Magnetic moments of Lu2V3Cu9P7 (Pm)

The starting structure is that of Ce2Cu9Mn3As7 (P-6), with Mn replaced by V, As replaced by P, and Ce replaced by Lu.

Method
VASP relaxed the atoms and the lattice in PBE, with PBE PAW potentials (P, V_pv, Cu, Lu_3), a 520 eV cutoff, Gaussian smearing of 0.1 eV and 3×3×7 k-points along the computed cell's own vectors. The spins are collinear and spin–orbit coupling is left out, so no moment has an orbital part. An atom's moment is the part within a sphere round it, so the atoms' moments needn't add up to the cell's. In a test, such moments on V to Ni lay typically 0.2 to 0.4 μB from measured ordered moments. In a test, a search of spin orders like the one below ended with antiparallel spins for three in four known antiferromagnets, and with parallel ones for seven in eight ferromagnets.

Computing times, on virtual CPUs of a shared Intel Xeon server
Method | k-points | Work | Runs | Total CPU time
PBE (VASP) | 3×3×7 | 1 cell of 21 atoms, relaxed | 7 | 4.7 h
A total includes any relaxation, mostly from another method's geometry, and further runs for band edges, spin states, other properties or references, whose cells and meshes can differ.

The relaxed crystal lies within 0.1 Å of the higher symmetry P-6. In a test of crystals so near a higher symmetry, about one in twenty had stopped over 1 meV per atom short of its minimum. The PBE formation energy is against the pure elements, each relaxed by the same method, and has no fitted corrections. In a test on known compounds, such values lay typically 0.05 eV per atom from measured enthalpies, and over 0.18 in one case of ten. It doesn't show whether the crystal is stable against other compounds.

Structure
The crystal is monoclinic, Pm (No. 6), with a = 9.486 Å, b = 3.671 Å, c = 9.491 Å, β = 120.0°. These and the sites are of the conventional cell, and the computed one has 21 atoms.

Element | Site | Position | Spin moment in PBE (μB)
P | 1a | 0.3909, 0, 0.9228 | −0.02
P | 1a | 0.0774, 0, 0.4679 | −0.02
P | 1a | 0.5314, 0, 0.6089 | 0.02
P | 1b | 0.2500, 1/2, 0.2061 | 0.02
P | 1b | 0.7936, 1/2, 0.0432 | −0.01
P | 1b | 0.9566, 1/2, 0.7493 | −0.02
P | 1a | 0.6676, 0, 0.3336 | −0.02
V | 1b | 0.5795, 1/2, 0.1134 | 1.03
V | 1b | 0.8830, 1/2, 0.4645 | 1.14
V | 1b | 0.5339, 1/2, 0.4218 | −1.24
Cu | 1a | 0.6180, 0, 0.8942 | 0.01
Cu | 1a | 0.1057, 0, 0.7227 | 0.01
Cu | 1a | 0.2763, 0, 0.3819 | −0.01
Cu | 1a | 0.3855, 0, 0.1684 | 0.01
Cu | 1a | 0.8324, 0, 0.2164 | 0.02
Cu | 1a | 0.7831, 0, 0.6159 | −0.01
Cu | 1b | 0.2355, 1/2, 0.9469 | 0.00
Cu | 1b | 0.0534, 1/2, 0.2895 | 0.01
Cu | 1b | 0.7120, 1/2, 0.7650 | 0.01
Lu | 1a | 0.0005, 0, 0.0004 | 0.03
Lu | 1b | 0.3336, 1/2, 0.6671 | 0.00

Results
Net spin moment of the 21-atom cell: PBE gives 1.12 μB
Formation energy: PBE gives −0.478 eV/atom
Volume: PBE gives 13.64 Å³ per atom

In PBE the state given has antiparallel spins that don't cancel, and no gap or one of under 0.1 eV. Its spins started with sizes of 2.5 μB on V. The crystal was first relaxed from a start with parallel spins, and one other pattern of signs was then tried at that geometry. That lay 11 meV per atom of V below the first state, so it was relaxed in its turn and is the one given. The first had parallel spins, with a net moment of 2.45 μB for this cell. An order that wasn't tried may lie lower. The relaxation kept the symmetry of the atoms and their starting spins. Any distortions of under 0.02 Å were then averaged out. The crystal started in the space group P-6 and ended in Pm. That change may belong to this one state at 0 K, and need not be seen in a sample.